Relaxed structures: Mn4N

In Mn4N, every N atom was replaced by C or P. Each began in the structure of Mn4N, and the atoms and the lattice relaxed within its symmetry.

Mn4N (Pm-3m), spin-polarized, relaxed in PBE (our DFT code) (doubtful):
{"group": "Pm-3m", "cell": {"a": 3.739}, "sites": [["Mn", "1a", 0, 0, 0], ["Mn", "3c", 0, 0.5, 0.5], ["N", "1b", 0.5, 0.5, 0.5]]}

Mn4C (Pm-3m), spin-polarized, relaxed in r2SCAN (VASP) (doubtful):
{"group": "Pm-3m", "cell": {"a": 4.025}, "sites": [["C", "1b", 0.5, 0.5, 0.5], ["Mn", "1a", 0, 0, 0], ["Mn", "3c", 0, 0.5, 0.5]]}

Mn4P (Pm-3m), spin-polarized, not the ground state, unstable to distortion according to a learned potential, relaxed in r2SCAN (VASP):
{"group": "Pm-3m", "cell": {"a": 4.401}, "sites": [["Mn", "1a", 0, 0, 0], ["Mn", "3c", 0, 0.5, 0.5], ["P", "1b", 0.5, 0.5, 0.5]]}

Mn4C (Pm-3m), held on the lattice of Mn4N, spin-polarized, relaxed in PBE (our DFT code) (doubtful):
{"group": "Pm-3m", "cell": {"a": 3.739}, "sites": [["C", "1b", 0.5, 0.5, 0.5], ["Mn", "1a", 0, 0, 0], ["Mn", "3c", 0, 0.5, 0.5]]}
